Ti7Ni3 (P63mc)

The starting structure is a calculated one from the Alexandria database (agm005535625).

Method
Our DFT code relaxed the cell in r2SCAN, with our DFT code's soft PAW datasets, plane waves to 500 eV, Gaussian smearing of 0.1 eV. That geometry also served for the hybrid HSE06 (our DFT code). A copy was also relaxed with PBEsol (our DFT code).

Computing times, on virtual CPUs of a shared AMD EPYC server
Method | k-points | One run
r2SCAN (our DFT code) | 5×5×6 | 89 s on 1 CPU
r2SCAN (VASP) | 5×5×6 | not given
PBEsol (our DFT code) | 5×5×6 | 89 s on 1 CPU
r2SCAN+rVV10 (our DFT code) | 5×5×6 | 56 s on 2 CPUs
HSEsol (our DFT code) | 5×5×6 | 83 s on 16 CPUs
HSE06 (our DFT code) | 5×5×6 | 84 s on 16 CPUs
One run is the wall time to compute the 20-atom cell from scratch, at fixed geometry with those k-points, plus any analysis of its bands, orbitals and charges, which differs between methods.

The properties listed below are for a state with no moment on Ni. HSE06 tends to make a metal's bands too wide and its moments too large, so a GGA is often nearer to measurement. The density of states is a broadened average over interpolated bands, and can be 20% or more from the value at the Fermi level itself.

Structure
The crystal is hexagonal (P63mc). Its primitive cell in extended XYZ format, in Å:
20
Lattice="7.8759 0 0 -3.938 6.8208 0 0 0 5.6476" pbc="T T T"
Ti 0 4.547 5.35
Ti 3.938 2.274 2.526
Ti -2.492 5.986 4.768
Ti 3.938 5.151 1.944
Ti 2.492 5.986 4.768
Ti 6.43 0.835 1.944
Ti 0 1.67 4.768
Ti 1.446 0.835 1.944
Ti 1.598 3.625 3.291
Ti 3.938 0.429 0.468
Ti -1.598 3.625 3.291
Ti 2.34 3.196 0.468
Ti 0 6.392 3.291
Ti 5.536 3.196 0.468
Ni -1.422 5.368 1.648
Ni 3.938 3.915 4.472
Ni 1.422 5.368 1.648
Ni 5.36 1.453 4.472
Ni 0 2.905 1.648
Ni 2.516 1.453 4.472

Stability
At 0 K, PBEsol finds no imaginary vibration at the zone centre.

Properties
Method | Formation energy (eV/atom) | Volume per atom (Å³) | Bulk modulus (GPa) | Density of states within 0.4 eV of E_F (states/eV per atom)
r2SCAN | −0.200 | 15.17 | n/a | 1.22
HSE06 | n/a | n/a | n/a | 0.85
PBEsol | −0.214 | 14.79 | 139 | 1.31

It has no band gap in r2SCAN, and the states at the Fermi level are mainly Ti d. It has none in HSEsol or HSE06 either.